Relaxed structures: TiSiC2

The amount of N in TiSiC2 was varied, by putting it in place of one C atom (site 3 of 6) in cells of 48 and 12 atoms. In each cell the atoms and the lattice relaxed.

N substituting for C (site 3 of 6) in TiSiC2 (P3m1), 4.17% N, spin-polarized, relaxed in PBEsol (VASP):
{"group": "P3m1", "cell": {"a": 6.336, "c": 15.908}, "sites": [["C", "1a", 0, 0, 0.044], ["C", "1b", "1/3", "2/3", 0.3778], ["C", "1b", "1/3", "2/3", 0.8655], ["C", "1c", "2/3", "1/3", 0.2002], ["C", "1c", "2/3", "1/3", 0.553], ["C", "3d", 0.1659, 0.3317, 0.5542], ["C", "3d", 0.1667, 0.3334, 0.2001], ["C", "3d", 0.3314, 0.1657, 0.8636], ["C", "3d", 0.333, 0.1665, 0.3771], ["C", "3d", 0.5003, 0.0007, 0.0443], ["C", "3d", 0.5005, 0.001, 0.7104], ["N", "1a", 0, 0, 0.71], ["Si", "1a", 0, 0, 0.165], ["Si", "1a", 0, 0, 0.8317], ["Si", "1c", "2/3", "1/3", 0.6708], ["Si", "3d", 0.0001, 0.5, 0.1647], ["Si", "3d", 0.0006, 0.5003, 0.8307], ["Si", "3d", 0.1692, 0.3385, 0.6703], ["Ti", "1b", "1/3", "2/3", 0.5042], ["Ti", "1b", "1/3", "2/3", 0.996], ["Ti", "1c", "2/3", "1/3", 0.331], ["Ti", "3d", 0.1667, 0.3334, 0.331], ["Ti", "3d", 0.333, 0.1665, 0.9955], ["Ti", "3d", 0.3337, 0.1669, 0.5034]]}

N substituting for C (site 3 of 6) in TiSiC2 (P3m1), 16.7% N, spin-polarized, relaxed in PBEsol (VASP):
12
Lattice="3.1514 0 0 -1.5757 2.7292 0 0 0 15.9243" pbc="T T T"
C 0 1.819 0.694
Si 0 1.819 2.628
C 1.576 0.91 3.18
Ti 1.576 0.91 5.275
C 0 0 6.034
Ti 0 0 8.025
C 1.576 0.91 8.874
Si 1.576 0.91 10.649
N 0 1.819 11.328
Si 0 1.819 13.252
C 0 0 13.679
Ti 0 0 15.848
